Relaxed structures: TiVRu

In TiVRu, one Ti atom in 9 was replaced by Nb, Hf or W. All runs used one cell of 27 atoms, in which the atoms and the lattice relaxed.

TiVRu (I4mm), relaxed in r2SCAN:
{"group": "I4mm", "cell": {"a": 3.005, "c": 9.379}, "sites": [["Ru", "2a", 0, 0, 0.6704], ["Ti", "2a", 0, 0, 0.0006], ["V", "2a", 0, 0, 0.3253]]}

TiVRu (I4mm), relaxed in PBEsol:
{"group": "I4mm", "cell": {"a": 2.987, "c": 9.292}, "sites": [["Ru", "2a", 0, 0, 0.6699], ["Ti", "2a", 0, 0, 0], ["V", "2a", 0, 0, 0.3263]]}

TiVRu (I4mm), relaxed in r2SCAN+SOC:
{"group": "I4mm", "cell": {"a": 3.005, "c": 9.378}, "sites": [["Ru", "2a", 0, 0, 0.6704], ["Ti", "2a", 0, 0, 0.0006], ["V", "2a", 0, 0, 0.3253]]}

TiVRu (I4mm), relaxed in HSE06:
{"group": "I4mm", "cell": {"a": 2.984, "c": 9.377}, "sites": [["Ru", "2a", 0, 0, 0.6711], ["Ti", "2a", 0, 0, 0.0004], ["V", "2a", 0, 0, 0.3248]]}

Nb substituting for Ti in TiVRu (I4mm), 1 in 9, relaxed in r2SCAN:
{"group": "I4mm", "cell": {"a": 9.042, "c": 9.379}, "sites": [["Nb", "2a", 0, 0, 0.997], ["Ru", "2a", 0, 0, 0.6687], ["Ru", "8c", 0.1673, 0.1673, 0.1706], ["Ru", "8d", 0, 0.3331, 0.6705], ["Ti", "8c", 0.1664, 0.1664, 0.5003], ["Ti", "8d", 0, 0.3354, 0.0008], ["V", "2a", 0, 0, 0.327], ["V", "8c", 0.1675, 0.1675, 0.8254], ["V", "8d", 0, 0.3334, 0.3258]]}

Nb substituting for Ti in TiVRu (I4mm), 1 in 9, relaxed in PBEsol:
{"group": "I4mm", "cell": {"a": 8.991, "c": 9.292}, "sites": [["Nb", "2a", 0, 0, 0.997], ["Ru", "2a", 0, 0, 0.6683], ["Ru", "8c", 0.1674, 0.1674, 0.1702], ["Ru", "8d", 0, 0.3331, 0.67], ["Ti", "8c", 0.1664, 0.1664, 0.4998], ["Ti", "8d", 0, 0.3353, 0.0004], ["V", "2a", 0, 0, 0.3278], ["V", "8c", 0.1675, 0.1675, 0.8263], ["V", "8d", 0, 0.3334, 0.3267]]}

Nb substituting for Ti in TiVRu (I4mm), 1 in 9, relaxed in r2SCAN+SOC:
{"group": "I4mm", "cell": {"a": 9.04, "c": 9.386}, "sites": [["Nb", "2a", 0, 0, 0.997], ["Ru", "2a", 0, 0, 0.6688], ["Ru", "8c", 0.1673, 0.1673, 0.1706], ["Ru", "8d", 0, 0.3331, 0.6705], ["Ti", "8c", 0.1664, 0.1664, 0.5004], ["Ti", "8d", 0, 0.3354, 0.0008], ["V", "2a", 0, 0, 0.3269], ["V", "8c", 0.1675, 0.1675, 0.8254], ["V", "8d", 0, 0.3334, 0.3258]]}

Nb substituting for Ti in TiVRu (I4mm), 1 in 9, relaxed in HSE06:
{"group": "I4mm", "cell": {"a": 8.978, "c": 9.378}, "sites": [["Nb", "2a", 0, 0, 0.9962], ["Ru", "2a", 0, 0, 0.6698], ["Ru", "8c", 0.1672, 0.1672, 0.1713], ["Ru", "8d", 0, 0.3331, 0.6712], ["Ti", "8c", 0.1663, 0.1663, 0.5002], ["Ti", "8d", 0, 0.3355, 0.0006], ["V", "2a", 0, 0, 0.3265], ["V", "8c", 0.1678, 0.1678, 0.8249], ["V", "8d", 0, 0.3332, 0.3254]]}

Hf substituting for Ti in TiVRu (I4mm), 1 in 9, relaxed in r2SCAN:
{"group": "I4mm", "cell": {"a": 9.05, "c": 9.433}, "sites": [["Hf", "2a", 0, 0, 0.0016], ["Ru", "2a", 0, 0, 0.6691], ["Ru", "8c", 0.1685, 0.1685, 0.1728], ["Ru", "8d", 0, 0.3335, 0.6699], ["Ti", "8c", 0.1665, 0.1665, 0.5007], ["Ti", "8d", 0, 0.3356, 0.0001], ["V", "2a", 0, 0, 0.3277], ["V", "8c", 0.1687, 0.1687, 0.8231], ["V", "8d", 0, 0.3336, 0.3255]]}

Hf substituting for Ti in TiVRu (I4mm), 1 in 9, relaxed in PBEsol:
{"group": "I4mm", "cell": {"a": 8.997, "c": 9.346}, "sites": [["Hf", "2a", 0, 0, 0.001], ["Ru", "2a", 0, 0, 0.6685], ["Ru", "8c", 0.1686, 0.1686, 0.1724], ["Ru", "8d", 0, 0.3335, 0.6695], ["Ti", "8c", 0.1665, 0.1665, 0.5001], ["Ti", "8d", 0, 0.3355, 0.9997], ["V", "2a", 0, 0, 0.3285], ["V", "8c", 0.1687, 0.1687, 0.824], ["V", "8d", 0, 0.3337, 0.3265]]}

Hf substituting for Ti in TiVRu (I4mm), 1 in 9, relaxed in r2SCAN+SOC:
{"group": "I4mm", "cell": {"a": 9.049, "c": 9.433}, "sites": [["Hf", "2a", 0, 0, 0.0015], ["Ru", "2a", 0, 0, 0.6691], ["Ru", "8c", 0.1685, 0.1685, 0.1728], ["Ru", "8d", 0, 0.3335, 0.6699], ["Ti", "8c", 0.1665, 0.1665, 0.5007], ["Ti", "8d", 0, 0.3355, 0.0001], ["V", "2a", 0, 0, 0.3276], ["V", "8c", 0.1687, 0.1687, 0.8231], ["V", "8d", 0, 0.3337, 0.3255]]}

Hf substituting for Ti in TiVRu (I4mm), 1 in 9, relaxed in HSE06:
{"group": "I4mm", "cell": {"a": 8.99, "c": 9.436}, "sites": [["Hf", "2a", 0, 0, 0.0015], ["Ru", "2a", 0, 0, 0.6697], ["Ru", "8c", 0.1686, 0.1686, 0.1738], ["Ru", "8d", 0, 0.3335, 0.6706], ["Ti", "8c", 0.1664, 0.1664, 0.5006], ["Ti", "8d", 0, 0.3358, 0.9996], ["V", "2a", 0, 0, 0.3273], ["V", "8c", 0.1689, 0.1689, 0.8224], ["V", "8d", 0, 0.3336, 0.325]]}

W substituting for Ti in TiVRu (I4mm), 1 in 9, relaxed in r2SCAN:
{"group": "I4mm", "cell": {"a": 9.036, "c": 9.327}, "sites": [["Ru", "2a", 0, 0, 0.6686], ["Ru", "8c", 0.1663, 0.1663, 0.169], ["Ru", "8d", 0, 0.3329, 0.6708], ["Ti", "8c", 0.1663, 0.1663, 0.5], ["Ti", "8d", 0, 0.3345, 0.0011], ["V", "2a", 0, 0, 0.3262], ["V", "8c", 0.1665, 0.1665, 0.8274], ["V", "8d", 0, 0.3334, 0.3264], ["W", "2a", 0, 0, 0.9929]]}

W substituting for Ti in TiVRu (I4mm), 1 in 9, relaxed in PBEsol:
{"group": "I4mm", "cell": {"a": 8.988, "c": 9.241}, "sites": [["Ru", "2a", 0, 0, 0.6683], ["Ru", "8c", 0.1665, 0.1665, 0.1688], ["Ru", "8d", 0, 0.3329, 0.6702], ["Ti", "8c", 0.1664, 0.1664, 0.4996], ["Ti", "8d", 0, 0.3345, 0.0006], ["V", "2a", 0, 0, 0.3271], ["V", "8c", 0.1665, 0.1665, 0.828], ["V", "8d", 0, 0.3335, 0.3272], ["W", "2a", 0, 0, 0.9937]]}

W substituting for Ti in TiVRu (I4mm), 1 in 9, relaxed in r2SCAN+SOC:
{"group": "I4mm", "cell": {"a": 9.032, "c": 9.337}, "sites": [["Ru", "2a", 0, 0, 0.6687], ["Ru", "8c", 0.1663, 0.1663, 0.169], ["Ru", "8d", 0, 0.3329, 0.6708], ["Ti", "8c", 0.1663, 0.1663, 0.5], ["Ti", "8d", 0, 0.3344, 0.0011], ["V", "2a", 0, 0, 0.3261], ["V", "8c", 0.1665, 0.1665, 0.8273], ["V", "8d", 0, 0.3334, 0.3263], ["W", "2a", 0, 0, 0.9931]]}

W substituting for Ti in TiVRu (I4mm), 1 in 9, relaxed in HSE06:
{"group": "I4mm", "cell": {"a": 8.967, "c": 9.347}, "sites": [["Ru", "2a", 0, 0, 0.6697], ["Ru", "8c", 0.1662, 0.1662, 0.1696], ["Ru", "8d", 0, 0.3329, 0.6718], ["Ti", "8c", 0.1661, 0.1661, 0.4999], ["Ti", "8d", 0, 0.3348, 0.0013], ["V", "2a", 0, 0, 0.3256], ["V", "8c", 0.167, 0.167, 0.8267], ["V", "8d", 0, 0.3331, 0.3257], ["W", "2a", 0, 0, 0.9909]]}
